Relaxed structures: ScFeCo2Sb2

In ScFeCo2Sb2, one Co atom in 8 (next to 1 Fe, 4 Sb and 3 Sc) was replaced by Cu, Rh or Pd. All runs used one cell of 24 atoms, in which the atoms and the lattice relaxed.

ScFeCo2Sb2 (Pmn21), spin-polarized, relaxed in r2SCAN:
{"group": "Pmn2_1", "cell": {"a": 4.205, "b": 8.297, "c": 5.937}, "sites": [["Co", "2a", 0, 0.3893, 0.2694], ["Co", "2a", 0, 0.8574, 0.2478], ["Fe", "2a", 0, 0.6187, 0.0136], ["Sb", "2a", 0, 0.1322, 0.5014], ["Sb", "2a", 0, 0.6249, 0.5257], ["Sc", "2a", 0, 0.121, 0.0017]]}

Cu substituting for Co (next to 1 Fe, 4 Sb and 3 Sc) in ScFeCo2Sb2 (Pmn21), 1 in 8, spin-polarized, relaxed in r2SCAN:
24
Lattice="-4.2085 0.0047 -5.9584 4.2085 0.0047 -5.9584 0 -8.3467 0.0066" pbc="T T T"
Sb 0 -3.173 -9.108
Sb 0 -7.184 -8.977
Co 0 -5.1 -7.532
Cu 0 -1.156 -7.433
Sb -2.115 -5.202 -6.095
Sb 2.115 -5.202 -6.095
Fe 0 -3.229 -5.978
Sb -2.147 -1.099 -5.956
Sb 2.147 -1.099 -5.956
Sc 0 -7.286 -5.948
Co -2.091 -3.238 -4.566
Co 2.091 -3.238 -4.566
Co -2.099 -7.177 -4.465
Co 2.099 -7.177 -4.465
Fe -2.096 -5.176 -3.052
Fe 2.096 -5.176 -3.052
Sb 0 -3.141 -3.099
Sb 0 -7.237 -2.991
Sc -2.069 -1.01 -3.019
Sc 2.069 -1.01 -3.019
Co 0 -5.111 -1.599
Co 0 -1.164 -1.505
Fe 0 -3.176 -0.091
Sc 0 -7.316 -0.026

Cu substituting for Co (next to 1 Fe, 4 Sb and 3 Sc) in ScFeCo2Sb2 (Pmn21), 1 in 8, spin-polarized, relaxed in PBEsol:
24
Lattice="-4.1756 0.0063 -5.9147 4.1756 0.0063 -5.9147 0 -8.2408 0.0088" pbc="T T T"
Sb 0 -3.146 -9.057
Sb 0 -7.081 -8.906
Co 0 -5.03 -7.466
Cu 0 -1.147 -7.384
Sb -2.099 -5.119 -6.061
Sb 2.099 -5.119 -6.061
Sc 0 -7.19 -5.901
Fe 0 -3.177 -5.92
Sb -2.128 -1.088 -5.91
Sb 2.128 -1.088 -5.91
Co -2.071 -3.195 -4.525
Co 2.071 -3.195 -4.525
Co -2.082 -7.082 -4.428
Co 2.082 -7.082 -4.428
Sb 0 -3.116 -3.083
Sb 0 -7.136 -2.96
Fe -2.08 -5.128 -3.031
Fe 2.08 -5.128 -3.031
Sc -2.054 -0.999 -2.999
Sc 2.054 -0.999 -2.999
Co 0 -5.044 -1.574
Co 0 -1.146 -1.493
Fe 0 -3.118 -0.091
Sc 0 -7.22 -0.022

Rh substituting for Co (next to 1 Fe, 4 Sb and 3 Sc) in ScFeCo2Sb2 (Pmn21), 1 in 8, spin-polarized, relaxed in r2SCAN:
24
Lattice="-4.233 -0.0121 -5.9797 4.233 -0.0121 -5.9797 0 -8.3183 -0.0169" pbc="T T T"
Sb 0 -3.2 -9.2
Sb 0 -7.195 -9.014
Co 0 -5.091 -7.59
Rh 0 -1.21 -7.454
Sb -2.118 -5.204 -6.153
Sb 2.118 -5.204 -6.153
Sc 0 -7.294 -5.986
Fe 0 -3.245 -6.017
Sb -2.185 -1.1 -5.951
Sb 2.185 -1.1 -5.951
Co -2.101 -3.257 -4.609
Co 2.101 -3.257 -4.609
Co -2.119 -7.137 -4.487
Co 2.119 -7.137 -4.487
Fe -2.105 -5.154 -3.078
Fe 2.105 -5.154 -3.078
Sb 0 -3.123 -3.143
Sb 0 -7.22 -3.019
Sc -2.093 -1.017 -3.011
Sc 2.093 -1.017 -3.011
Co 0 -5.084 -1.629
Co 0 -1.174 -1.498
Fe 0 -3.188 -0.101
Sc 0 -7.279 -0.034

Rh substituting for Co (next to 1 Fe, 4 Sb and 3 Sc) in ScFeCo2Sb2 (Pmn21), 1 in 8, spin-polarized, relaxed in PBEsol:
24
Lattice="-4.201 -0.0085 -5.925 4.201 -0.0085 -5.925 0 -8.2048 -0.0119" pbc="T T T"
Sb 0 -3.168 -9.138
Sb 0 -7.092 -8.919
Co 0 -5.015 -7.507
Rh 0 -1.198 -7.381
Sb -2.109 -5.115 -6.109
Sb 2.109 -5.115 -6.109
Fe 0 -3.198 -5.954
Sc 0 -7.182 -5.92
Sb -2.168 -1.082 -5.895
Sb 2.168 -1.082 -5.895
Co -2.072 -3.208 -4.562
Co 2.072 -3.208 -4.562
Co -2.103 -7.032 -4.433
Co 2.103 -7.032 -4.433
Fe -2.087 -5.103 -3.056
Fe 2.087 -5.103 -3.056
Sb 0 -3.094 -3.116
Sb 0 -7.117 -2.98
Sc -2.072 -1.003 -2.983
Sc 2.072 -1.003 -2.983
Co 0 -5.019 -1.604
Co 0 -1.153 -1.479
Fe 0 -3.115 -0.107
Sc 0 -7.175 -0.023

Pd substituting for Co (next to 1 Fe, 4 Sb and 3 Sc) in ScFeCo2Sb2 (Pmn21), 1 in 8, spin-polarized, relaxed in r2SCAN:
24
Lattice="-4.2366 -0.0093 -5.9875 4.2366 -0.0093 -5.9875 0 -8.3391 -0.0129" pbc="T T T"
Sb 0 -3.225 -9.215
Sb 0 -7.18 -9.046
Co 0 -5.105 -7.584
Pd 0 -1.185 -7.473
Sb -2.123 -5.21 -6.149
Sb 2.123 -5.21 -6.149
Sc 0 -7.288 -5.98
Fe 0 -3.265 -6.002
Sb -2.206 -1.102 -5.956
Sb 2.206 -1.102 -5.956
Co -2.1 -3.26 -4.603
Co 2.1 -3.26 -4.603
Co -2.117 -7.166 -4.496
Co 2.117 -7.166 -4.496
Fe -2.106 -5.172 -3.074
Fe 2.106 -5.172 -3.074
Sb 0 -3.139 -3.134
Sb 0 -7.233 -3.024
Sc -2.074 -1.02 -3.029
Sc 2.074 -1.02 -3.029
Co 0 -5.103 -1.623
Co 0 -1.171 -1.514
Fe 0 -3.191 -0.101
Sc 0 -7.292 -0.042

Pd substituting for Co (next to 1 Fe, 4 Sb and 3 Sc) in ScFeCo2Sb2 (Pmn21), 1 in 8, spin-polarized, relaxed in PBEsol:
24
Lattice="-4.2032 -0.0045 -5.9422 4.2032 -0.0045 -5.9422 0 -8.2212 -0.0062" pbc="T T T"
Sb 0 -3.192 -9.168
Sb 0 -7.065 -8.965
Co 0 -5.021 -7.507
Pd 0 -1.17 -7.422
Sb -2.113 -5.117 -6.115
Sb 2.113 -5.117 -6.115
Sc 0 -7.172 -5.925
Fe 0 -3.211 -5.937
Sb -2.184 -1.087 -5.911
Sb 2.184 -1.087 -5.911
Co -2.071 -3.21 -4.56
Co 2.071 -3.21 -4.56
Co -2.099 -7.057 -4.451
Co 2.099 -7.057 -4.451
Fe -2.087 -5.118 -3.053
Fe 2.087 -5.118 -3.053
Sb 0 -3.11 -3.11
Sb 0 -7.122 -2.988
Sc -2.053 -1.005 -3.009
Sc 2.053 -1.005 -3.009
Co 0 -5.032 -1.596
Co 0 -1.147 -1.499
Fe 0 -3.12 -0.103
Sc 0 -7.186 -0.031
